Relaxed structures: Ga2AlN2P

In Ga2AlN2P, every N atom was replaced by As or Sb. Each began in the structure of Ga2AlN2P, and the atoms and the lattice relaxed within its symmetry.

Ga2AlN2P (Imm2), relaxed in SCAN+rVV10 (VASP):
{"group": "Imm2", "cell": {"a": 3.385, "b": 10.116, "c": 4.782}, "sites": [["Al", "2a", 0, 0, 0.932], ["Ga", "4d", 0, 0.3139, 0.0281], ["N", "4d", 0, 0.1685, 0.7559], ["P", "2b", 0, 0.5, 0.7499]]}

Ga2AlN2P (Imm2), relaxed in r2SCAN+D4 (VASP):
{"group": "Imm2", "cell": {"a": 3.381, "b": 10.102, "c": 4.779}, "sites": [["Al", "2a", 0, 0, 0.9321], ["Ga", "4d", 0, 0.3138, 0.0283], ["N", "4d", 0, 0.1685, 0.7555], ["P", "2b", 0, 0.5, 0.7502]]}

Ga2AlAs2P (Imm2), relaxed in r2SCAN (VASP):
{"group": "Imm2", "cell": {"a": 3.963, "b": 11.881, "c": 5.594}, "sites": [["Al", "2a", 0, 0, 0.9881], ["As", "4d", 0, 0.1657, 0.2496], ["Ga", "4d", 0, 0.3373, 0.0058], ["P", "2b", 0, 0.5, 0.2511]]}

Ga2AlSb2P (Imm2), relaxed in r2SCAN (VASP):
{"group": "Imm2", "cell": {"a": 4.18, "b": 12.546, "c": 5.904}, "sites": [["Al", "2a", 0, 0, 0.9641], ["Ga", "4d", 0, 0.3461, 0.0175], ["P", "2b", 0, 0.5, 0.2518], ["Sb", "4d", 0, 0.1649, 0.2495]]}

Ga2AlSb2P (Imm2), relaxed in PBEsol (VASP):
{"group": "Imm2", "cell": {"a": 4.173, "b": 12.509, "c": 5.882}, "sites": [["Al", "2a", 0, 0, 0.0361], ["Ga", "4d", 0, 0.3463, 0.9825], ["P", "2b", 0, 0.5, 0.7482], ["Sb", "4d", 0, 0.1652, 0.7503]]}

Ga2AlSb2P (Imm2), relaxed in LDA (GPAW):
{"group": "Imm2", "cell": {"a": 4.137, "b": 12.411, "c": 5.834}, "sites": [["Al", "2a", 0, 0, 0.0348], ["Ga", "4d", 0, 0.3451, 0.9835], ["P", "2b", 0, 0.5, 0.7472], ["Sb", "4d", 0, 0.165, 0.7505]]}

Ga2AlSb2P (Imm2), relaxed in SCAN+rVV10 (VASP):
{"group": "Imm2", "cell": {"a": 4.162, "b": 12.499, "c": 5.882}, "sites": [["Al", "2a", 0, 0, 0.0363], ["Ga", "4d", 0, 0.346, 0.9824], ["P", "2b", 0, 0.5, 0.7478], ["Sb", "4d", 0, 0.165, 0.7506]]}

Ga2AlSb2P (Imm2), relaxed in r2SCAN+D4 (VASP):
{"group": "Imm2", "cell": {"a": 4.163, "b": 12.501, "c": 5.882}, "sites": [["Al", "2a", 0, 0, 0.0361], ["Ga", "4d", 0, 0.3461, 0.9822], ["P", "2b", 0, 0.5, 0.7481], ["Sb", "4d", 0, 0.1649, 0.7507]]}
